Relaxed structures: Ti2O

Biaxial strain was applied to Ti2O in the (0001) plane. Positive strain is tensile. The atoms and the rest of the lattice relaxed, so that the only stress is the imposed one.

Ti2O (P-3m1), +0.5% biaxial strain in the (0001) plane, relaxed in PBEsol (Quantum ESPRESSO):
{"group": "P-3m1", "cell": {"a": 2.968, "c": 4.711}, "sites": [["O", "1a", 0, 0, 0], ["Ti", "2d", "1/3", "2/3", 0.7378]]}

Ti2O (P-3m1), +1% biaxial strain in the (0001) plane, relaxed in PBEsol (Quantum ESPRESSO):
{"group": "P-3m1", "cell": {"a": 2.983, "c": 4.694}, "sites": [["O", "1a", 0, 0, 0], ["Ti", "2d", "1/3", "2/3", 0.7389]]}

Ti2O (P-3m1), +1.5% biaxial strain in the (0001) plane, relaxed in PBEsol (Quantum ESPRESSO):
{"group": "P-3m1", "cell": {"a": 2.998, "c": 4.678}, "sites": [["O", "1a", 0, 0, 0], ["Ti", "2d", "1/3", "2/3", 0.7399]]}

Ti2O (P-3m1), +1.5% biaxial strain in the (0001) plane, other dimensions held, relaxed in PBEsol (Quantum ESPRESSO):
{"group": "P-3m1", "cell": {"a": 2.998, "c": 4.728}, "sites": [["O", "1a", 0, 0, 0], ["Ti", "2d", "1/3", "2/3", 0.7393]]}
